Relaxed structures: La2BiO2

In La2BiO2, every Bi atom was replaced by As or Sb. Each began in the structure of La2BiO2, and the atoms and the lattice relaxed within its symmetry.

La2SbO2 (I4/mmm), relaxed in PBEsol (VASP):
{"group": "I4/mmm", "cell": {"a": 4.005, "c": 13.864}, "sites": [["La", "4e", 0, 0, 0.3381], ["O", "4d", 0, 0.5, 0.25], ["Sb", "2a", 0, 0, 0]]}

La2SbO2 (I4/mmm), held on the lattice of La2BiO2, relaxed in PBEsol (VASP):
{"group": "I4/mmm", "cell": {"a": 4.03, "c": 14.057}, "sites": [["La", "4e", 0, 0, 0.3369], ["O", "4d", 0, 0.5, 0.25], ["Sb", "2a", 0, 0, 0]]}
